Relaxed structures: Rh3Bi2S2

One point defect at a time was put into Rh3Bi2S2: S-on-Rh antisite; Bi interstitial; H interstitial. The perfect cell has 28 atoms. Its lattice was held, and the atoms relaxed.

Rh3Bi2S2 (I213), relaxed in r2SCAN:
{"group": "I2_13", "cell": {"a": 8.251}, "sites": [["Bi", "8a", 0.2464, 0.2464, 0.2464], ["Rh", "12b", 0, 0.25, 0.0078], ["S", "8a", 0.0258, 0.4742, 0.5258]]}

Rh3Bi2S2 (I213), relaxed in PBEsol:
{"group": "I2_13", "cell": {"a": 8.143}, "sites": [["Bi", "8a", 0.2495, 0.2495, 0.2495], ["Rh", "12b", 0, 0.25, 0.0046], ["S", "8a", 0.0281, 0.4719, 0.5281]]}

Rh3Bi2S2 (I213), relaxed in r2SCAN+D3(BJ)-ATM:
{"group": "I2_13", "cell": {"a": 8.193}, "sites": [["Bi", "8a", 0.2475, 0.2475, 0.2475], ["Rh", "12b", 0, 0.25, 0.004], ["S", "8a", 0.0276, 0.4724, 0.5276]]}

A neutral S-on-Rh antisite in Rh3Bi2S2 (I213), 28-atom cell, relaxed in r2SCAN:
28
Lattice="0 8.2512 0 8.2512 0 0 0 0 -8.2512" pbc="T T T"
Rh 1.884 1.906 -8.218
Rh 6.368 2.22 -8.218
Bi 0.123 4.152 -8.162
Bi 8.128 8.225 -8.162
S 2.293 6.001 -6.397
S 5.958 6.376 -6.397
Rh 1.994 0.018 -6.183
Rh 6.257 4.108 -6.183
Rh 0 6.188 -6.11
S 5.971 1.825 -5.992
S 2.28 2.301 -5.992
Rh 0 2.063 -5.869
Bi 4.153 4.283 -4.273
Bi 4.098 8.094 -4.273
Bi 8.173 0.006 -4.055
Bi 0.079 4.119 -4.055
Rh 6.22 6.117 -4.096
Rh 2.031 6.26 -4.096
S 4.126 2.063 -2.574
S 6.466 1.959 -2.251
S 1.785 2.166 -2.251
Rh 4.126 6.188 -2.187
Rh 6.573 4.241 -1.939
Rh 1.678 8.136 -1.939
S 1.889 5.898 -1.807
S 6.362 6.479 -1.807
Bi 3.96 0.162 -0.142
Bi 4.291 3.963 -0.142

A neutral S-on-Rh antisite in Rh3Bi2S2 (I213), 28-atom cell, relaxed in PBEsol:
28
Lattice="0 8.1431 0 8.1431 0 0 0 0 -8.1431" pbc="T T T"
Rh 1.898 1.927 -8.105
Rh 6.245 2.145 -8.105
Bi 0.132 4.102 -8.063
Bi 8.011 8.113 -8.063
S 2.281 5.895 -6.335
S 5.863 6.319 -6.335
Rh 1.985 0.011 -6.11
Rh 6.158 4.061 -6.11
Rh 0 6.107 -6.055
S 5.869 1.792 -5.879
S 2.274 2.28 -5.879
Rh 0 2.036 -5.838
Bi 4.091 4.214 -4.227
Bi 4.052 8 -4.227
Bi 8.051 0.025 -3.985
Bi 0.092 4.046 -3.985
Rh 6.149 6.05 -4.045
Rh 1.994 6.164 -4.045
S 4.072 2.036 -2.552
S 6.381 1.923 -2.235
S 1.762 2.148 -2.235
Rh 4.072 6.107 -2.122
Rh 6.462 4.186 -1.918
Rh 1.681 8.028 -1.918
S 1.846 5.797 -1.769
S 6.297 6.418 -1.769
Bi 3.975 0.149 -0.119
Bi 4.168 3.923 -0.119

A neutral Bi interstitial in Rh3Bi2S2 (I213), 28-atom cell, relaxed in r2SCAN:
29
Lattice="0 8.2512 0 8.2512 0 0 0 0 -8.2512" pbc="T T T"
Rh 2.192 2.351 -8.183
Bi 8.111 8.234 -7.978
S 6.009 6.417 -6.504
Rh 2.417 0.139 -6.353
Rh 8.196 2.132 -6.299
Rh 6.076 4.161 -6.257
S 2.407 5.976 -6.297
Rh 0.063 6.065 -6.175
S 5.902 1.903 -6.071
S 2.218 2.336 -5.913
Bi 8.019 8.245 -4.508
Bi 4.254 0.017 -4.248
Bi 4.206 4.105 -4.175
Bi 8.137 4.105 -4.226
Rh 6.181 6.158 -4.211
Rh 1.989 6.629 -4.179
S 6.427 1.792 -2.296
Rh 4.077 6.119 -2.293
S 2.035 2.977 -2.177
Rh 6.209 4.066 -2.217
S 1.809 5.647 -2.184
Bi 1.763 0.368 -2.146
Rh 4.129 1.914 -2.11
S 6.372 6.388 -1.933
Rh 2.045 6.614 -0.194
Bi 4.298 0.025 -0.05
Rh 6.16 2.281 -0.07
Bi 8.222 4.139 -0.045
Bi 4.181 4.214 -0.039

A neutral Bi interstitial in Rh3Bi2S2 (I213), 28-atom cell, relaxed in PBEsol:
29
Lattice="0 8.1431 0 8.1431 0 0 0 0 -8.1431" pbc="T T T"
Rh 2.136 2.297 -8.107
Bi 7.91 8.127 -7.931
S 5.92 6.364 -6.426
Rh 2.321 0.094 -6.265
Rh 8.104 2.114 -6.238
Rh 6.044 4.118 -6.176
S 2.409 5.85 -6.209
Rh 0.074 6.019 -6.089
S 5.815 1.877 -5.969
S 2.217 2.3 -5.842
Bi 7.914 0.043 -4.419
Bi 4.216 0.049 -4.216
Bi 8.068 4.042 -4.159
Bi 4.133 4.062 -4.144
Rh 6.107 6.104 -4.146
Rh 1.976 6.484 -4.109
S 6.362 1.783 -2.306
S 1.987 2.958 -2.182
Rh 6.144 4.047 -2.165
S 1.804 5.47 -2.15
Rh 4.035 6.087 -2.203
Bi 1.776 0.307 -2.101
Rh 4.081 1.941 -2.079
S 6.31 6.347 -1.88
Rh 1.926 6.451 -0.178
Rh 6.074 2.21 -0.075
Bi 8.123 4.127 -0.074
Bi 4.244 0.014 -0.033
Bi 4.116 4.174 -0.026

A neutral H interstitial in Rh3Bi2S2 (I213), 28-atom cell, relaxed in r2SCAN:
29
Lattice="0 8.2512 0 8.2512 0 0 0 0 -8.2512" pbc="T T T"
Bi 0.067 0.079 -8.031
S 2.336 6.034 -6.404
S 6.04 6.46 -6.411
Rh 0.065 2.239 -6.305
Rh 2.416 0.073 -6.196
Rh 5.941 4.196 -6.192
Rh 0.058 6.136 -6.092
S 6.048 1.934 -5.981
S 2.342 2.363 -5.991
Bi 0.065 0.044 -4.369
Bi 4.233 0.066 -4.098
Bi 0.058 4.2 -4.134
Bi 4.168 4.226 -4.083
Rh 6.231 6.18 -4.135
Rh 2.126 6.343 -4.138
S 6.465 1.914 -2.271
S 1.947 2.36 -2.276
Rh 4.179 6.351 -2.161
Rh 1.757 0.074 -2.071
H 0.212 0.247 -2.076
Rh 6.425 4.206 -2.067
Rh 4.194 2.08 -1.971
S 1.923 6.039 -1.869
S 6.456 6.494 -1.872
Bi 4.172 4.18 -0.056
Bi 4.235 0.09 -0.041
Rh 2.134 2.051 -0.006
Rh 6.238 2.212 -0.004
Bi 0.062 4.186 -0.009

A neutral H interstitial in Rh3Bi2S2 (I213), 28-atom cell, relaxed in PBEsol:
29
Lattice="0 8.1431 0 8.1431 0 0 0 0 -8.1431" pbc="T T T"
Bi 8.137 0.021 -8.012
S 2.345 5.916 -6.309
S 5.937 6.385 -6.346
Rh 0.079 2.134 -6.181
Rh 2.102 0.049 -6.125
Rh 6.117 4.118 -6.114
Rh 0.078 6.075 -6.072
S 5.946 1.855 -5.886
S 2.338 2.329 -5.9
Bi 8.125 0.03 -4.243
Bi 4.119 0.063 -4.065
Bi 0.061 4.119 -4.066
Bi 4.134 4.147 -4.061
Rh 6.146 6.116 -4.082
Rh 2.089 6.226 -4.052
S 6.434 1.866 -2.27
S 1.958 2.402 -2.277
Rh 1.808 0.115 -2.052
H 0.308 0.605 -2.064
Rh 4.134 6.243 -2.089
Rh 4.179 2.047 -1.988
Rh 6.179 4.138 -2.032
S 1.881 5.96 -1.79
S 6.402 6.406 -1.822
Bi 4.128 0.061 -0.014
Rh 2.125 2.049 -0.017
Rh 6.165 2.119 -0.005
Bi 0.069 4.121 -0.028
Bi 4.141 4.127 -0.019

A neutral H interstitial in Rh3Bi2S2 (I213), 28-atom cell, relaxed in r2SCAN+D3(BJ)-ATM:
29
Lattice="0 8.1927 0 8.1927 0 0 0 0 -8.1927" pbc="T T T"
Bi 0.055 0.072 -7.975
S 2.333 5.982 -6.373
S 5.984 6.425 -6.376
Rh 2.409 0.074 -6.152
Rh 0.063 2.226 -6.242
Rh 5.886 4.166 -6.15
Rh 0.057 6.091 -6.066
S 5.991 1.91 -5.929
S 2.338 2.36 -5.933
Bi 0.054 0.051 -4.335
Bi 4.213 0.07 -4.071
Bi 0.076 4.163 -4.097
Bi 4.129 4.184 -4.055
Rh 6.191 6.155 -4.103
Rh 2.112 6.272 -4.108
S 6.431 1.888 -2.272
S 1.917 2.355 -2.275
Rh 1.735 0.075 -2.055
H 0.189 0.232 -2.059
Rh 6.407 4.175 -2.053
Rh 4.147 6.3 -2.122
Rh 4.161 2.068 -1.983
S 1.895 5.987 -1.84
S 6.423 6.46 -1.842
Bi 4.131 4.163 -0.057
Bi 4.214 0.085 -0.039
Rh 2.119 2.064 -0.006
Rh 6.197 2.179 -0.008
Bi 0.079 4.165 -0.016
